Computed properties of Mg3ZnS2Te2 (C2)

This crystal was modelled from Mg2STe (I-42d) by replacing 25% of the Mg by Zn in an ordered pattern.

The geometry is from r2SCAN (our DFT code, 500 eV cutoff) under symmetry constraints. Single-point runs followed with the hybrid HSE06 (VASP). Values from PBEsol (our DFT code) follow a separate relaxation.

Computing times, on virtual CPUs of a shared AMD EPYC server
Method | k-points | One run
r2SCAN (our DFT code) | 6×6×6 | 2 min on 1 CPU
PBEsol (our DFT code) | 6×6×6 | 78 s on 1 CPU
GLLB-SC (GPAW) | 6×6×6 | not given
HSE06 (VASP) | 3×3×3 | not given
One run is the wall time to compute the 8-atom cell from scratch, at fixed geometry with those k-points, plus any analysis of its bands, orbitals and charges, which differs between methods.

Spin-orbit coupling is left out of the properties listed below, though the crystal holds Te.

data_Mg3ZnS2Te2
_symmetry_space_group_name_H-M 'C2'
_symmetry_Int_Tables_number 5
_cell_length_a 13.213
_cell_length_b 6.01
_cell_length_c 5.979
_cell_angle_alpha 90
_cell_angle_beta 116.05
_cell_angle_gamma 90
loop_
_atom_site_label
_atom_site_fract_x
_atom_site_fract_y
_atom_site_fract_z
Zn1 0 0.1614 0.5
Mg1 0.25 0.1236 0.2949
Mg2 0 0.5797 0
S1 0.1212 0.3696 0.38
Te1 0.3774 0.3863 0.135

Band gap (eV): r2SCAN gives 2.79, HSE06 gives 3.10, PBEsol gives 2.12
Volume per atom (Å³): r2SCAN gives 26.66, PBEsol gives 26.30
Mean static permittivity: r2SCAN gives 7.8, PBEsol gives 8.5
Bulk modulus (GPa): PBEsol gives 49
Harmonic-mean electron mass (m_e): r2SCAN gives 0.212, PBEsol gives 0.179
Harmonic-mean hole mass (m_e): r2SCAN gives 0.68, PBEsol gives 0.55

In r2SCAN the gap is direct; the valence edge is mainly Te p; the conduction edge is mainly Mg s and Zn s. GLLB-SC in the program GPAW disagrees on the band gap, giving 4.01 eV.

At 0 K, r2SCAN finds no imaginary vibration at the zone centre. Its r2SCAN energy of mixing from Mg2STe and Zn2STe in the I-42d structure is +9 meV/atom.